Relaxed structures: SnCP2H5I3

In SnCP2H5I3, every Sn atom was replaced by Ge or Pb. Each began in the structure of SnCP2H5I3, and the atoms and the lattice relaxed within its symmetry.

SnCP2H5I3 (Amm2), unstable to distortion according to a learned potential, relaxed in r2SCAN (doubtful):
{"group": "Amm2", "cell": {"a": 7.121, "b": 8.573, "c": 10.28}, "sites": [["C", "2a", 0, 0, 0.0873], ["H", "2a", 0, 0, 0.9817], ["H", "4c", 0.2037, 0, 0.3003], ["H", "4c", 0.3677, 0, 0.0891], ["I", "2a", 0, 0, 0.5552], ["I", "4e", 0.5, 0.2471, 0.8849], ["P", "4c", 0.207, 0, 0.1648], ["Sn", "2b", 0.5, 0, 0.5709]]}

SnCP2H5I3 (Amm2), unstable to distortion according to a learned potential, relaxed in PBE:
{"group": "Amm2", "cell": {"a": 7.201, "b": 8.799, "c": 10.327}, "sites": [["C", "2a", 0, 0, 0.0908], ["H", "2a", 0, 0, 0.985], ["H", "4c", 0.2049, 0, 0.3035], ["H", "4c", 0.3648, 0, 0.0883], ["I", "2a", 0, 0, 0.5448], ["I", "4e", 0.5, 0.2482, 0.884], ["P", "4c", 0.207, 0, 0.1671], ["Sn", "2b", 0.5, 0, 0.5672]]}

GeCP2H5I3 (Amm2), unstable to distortion according to a learned potential, relaxed in PBE:
{"group": "Amm2", "cell": {"a": 7.207, "b": 8.439, "c": 11.03}, "sites": [["C", "2a", 0, 0, 0.1013], ["Ge", "2b", 0.5, 0, 0.5374], ["H", "2a", 0, 0, 0.0022], ["H", "4c", 0.205, 0, 0.3007], ["H", "4c", 0.3637, 0, 0.0975], ["I", "2a", 0, 0, 0.517], ["I", "4e", 0.5, 0.2499, 0.387], ["P", "4c", 0.2072, 0, 0.1725]]}

PbCP2H5I3 (Amm2), unstable to distortion according to a learned potential, relaxed in PBE:
{"group": "Amm2", "cell": {"a": 7.26, "b": 9.012, "c": 9.505}, "sites": [["C", "2a", 0, 0, 0.0781], ["H", "2a", 0, 0, 0.9629], ["H", "4c", 0.2004, 0, 0.3097], ["H", "4c", 0.3633, 0, 0.0786], ["I", "2a", 0, 0, 0.5825], ["I", "4e", 0.5, 0.2442, 0.8757], ["P", "4c", 0.2047, 0, 0.1619], ["Pb", "2b", 0.5, 0, 0.598]]}

GeCP2H5I3 (Amm2), held on the lattice of SnCP2H5I3, relaxed in r2SCAN (doubtful):
{"group": "Amm2", "cell": {"a": 7.119, "b": 8.561, "c": 10.313}, "sites": [["C", "2a", 0, 0, 0.0881], ["Ge", "2b", 0.5, 0, 0.5546], ["H", "2a", 0, 0, 0.9828], ["H", "4c", 0.2005, 0, 0.3015], ["H", "4c", 0.3679, 0, 0.0915], ["I", "2a", 0, 0, 0.5483], ["I", "4e", 0.5, 0.242, 0.3905], ["P", "4c", 0.2064, 0, 0.1662]]}

GeCP2H5I3 (Amm2), held on the lattice of SnCP2H5I3, relaxed in PBE:
{"group": "Amm2", "cell": {"a": 7.202, "b": 8.804, "c": 10.313}, "sites": [["C", "2a", 0, 0, 0.0908], ["Ge", "2b", 0.5, 0, 0.5517], ["H", "2a", 0, 0, 0.9849], ["H", "4c", 0.1995, 0, 0.3056], ["H", "4c", 0.3649, 0, 0.0908], ["I", "2a", 0, 0, 0.5379], ["I", "4e", 0.5, 0.2389, 0.389], ["P", "4c", 0.206, 0, 0.1686]]}
